Relaxed structures: TaNb2CN2

In TaNb2CN2, every Ta atom was replaced by Ti, V or W. Each began in the structure of TaNb2CN2, and the atoms and the lattice relaxed within its symmetry.

TaNb2CN2 (Amm2), relaxed in PBEsol (our DFT code):
{"group": "Amm2", "cell": {"a": 2.848, "b": 8.884, "c": 5.136}, "sites": [["C", "2a", 0, 0, 0.3306], ["N", "4d", 0, 0.1647, 0.8348], ["Nb", "4e", 0.5, 0.1669, 0.5001], ["Ta", "2b", 0.5, 0, 0.9996]]}

TaNb2CN2 (Amm2), relaxed in AM05 (VASP):
{"group": "Amm2", "cell": {"a": 2.855, "b": 8.9, "c": 5.149}, "sites": [["C", "2a", 0, 0, 0.3288], ["N", "4d", 0, 0.1634, 0.8359], ["Nb", "4e", 0.5, 0.1668, 0.5], ["Ta", "2b", 0.5, 0, 0.9996]]}

TiNb2CN2 (Amm2), relaxed in PBEsol (our DFT code):
{"group": "Amm2", "cell": {"a": 2.797, "b": 8.837, "c": 5.107}, "sites": [["C", "2a", 0, 0, 0.3328], ["N", "4d", 0, 0.1644, 0.8342], ["Nb", "4e", 0.5, 0.1673, 0.5005], ["Ti", "2b", 0.5, 0, 0.9978]]}

TiNb2CN2 (Amm2), relaxed in AM05 (VASP):
{"group": "Amm2", "cell": {"a": 2.806, "b": 8.859, "c": 5.123}, "sites": [["C", "2a", 0, 0, 0.3312], ["N", "4d", 0, 0.1633, 0.8351], ["Nb", "4e", 0.5, 0.1672, 0.5004], ["Ti", "2b", 0.5, 0, 0.9977]]}

VNb2CN2 (Amm2), relaxed in r2SCAN (our DFT code):
{"group": "Amm2", "cell": {"a": 2.792, "b": 8.739, "c": 5.068}, "sites": [["C", "2a", 0, 0, 0.3195], ["N", "4d", 0, 0.1607, 0.8382], ["Nb", "4e", 0.5, 0.1676, 0.5011], ["V", "2b", 0.5, 0, 0.0017]]}

VNb2CN2 (Amm2), relaxed in PBEsol (our DFT code):
{"group": "Amm2", "cell": {"a": 2.778, "b": 8.673, "c": 5.031}, "sites": [["C", "2a", 0, 0, 0.3186], ["N", "4d", 0, 0.16, 0.839], ["Nb", "4e", 0.5, 0.1676, 0.5014], ["V", "2b", 0.5, 0, 0.0006]]}

VNb2CN2 (Amm2), relaxed in AM05 (VASP):
{"group": "Amm2", "cell": {"a": 2.787, "b": 8.695, "c": 5.047}, "sites": [["C", "2a", 0, 0, 0.317], ["N", "4d", 0, 0.159, 0.8399], ["Nb", "4e", 0.5, 0.1675, 0.5013], ["V", "2b", 0.5, 0, 0.0005]]}

WNb2CN2 (Amm2), relaxed in r2SCAN (our DFT code):
{"group": "Amm2", "cell": {"a": 2.859, "b": 8.836, "c": 5.102}, "sites": [["C", "2a", 0, 0, 0.3235], ["N", "4d", 0, 0.1626, 0.8371], ["Nb", "4e", 0.5, 0.1668, 0.5005], ["W", "2b", 0.5, 0, 0.0013]]}

WNb2CN2 (Amm2), relaxed in PBEsol (our DFT code):
{"group": "Amm2", "cell": {"a": 2.844, "b": 8.782, "c": 5.073}, "sites": [["C", "2a", 0, 0, 0.3238], ["N", "4d", 0, 0.1627, 0.8369], ["Nb", "4e", 0.5, 0.1671, 0.5008], ["W", "2b", 0.5, 0, 0.0008]]}

WNb2CN2 (Amm2), relaxed in AM05 (VASP):
{"group": "Amm2", "cell": {"a": 2.849, "b": 8.792, "c": 5.082}, "sites": [["C", "2a", 0, 0, 0.3221], ["N", "4d", 0, 0.1615, 0.838], ["Nb", "4e", 0.5, 0.1669, 0.5006], ["W", "2b", 0.5, 0, 0.0007]]}

VNb2CN2 (Amm2), held on the lattice of TaNb2CN2, relaxed in r2SCAN (our DFT code):
{"group": "Amm2", "cell": {"a": 2.862, "b": 8.94, "c": 5.171}, "sites": [["C", "2a", 0, 0, 0.3221], ["N", "4d", 0, 0.1627, 0.8366], ["Nb", "4e", 0.5, 0.1676, 0.5008], ["V", "2b", 0.5, 0, 0.0032]]}

VNb2CN2 (Amm2), held on the lattice of TaNb2CN2, relaxed in PBEsol (our DFT code):
{"group": "Amm2", "cell": {"a": 2.848, "b": 8.884, "c": 5.136}, "sites": [["C", "2a", 0, 0, 0.3211], ["N", "4d", 0, 0.162, 0.8375], ["Nb", "4e", 0.5, 0.1675, 0.5011], ["V", "2b", 0.5, 0, 0.0016]]}

VNb2CN2 (Amm2), held on the lattice of TaNb2CN2, relaxed in AM05 (VASP):
{"group": "Amm2", "cell": {"a": 2.855, "b": 8.9, "c": 5.149}, "sites": [["C", "2a", 0, 0, 0.3196], ["N", "4d", 0, 0.1608, 0.8385], ["Nb", "4e", 0.5, 0.1673, 0.501], ["V", "2b", 0.5, 0, 0.0014]]}
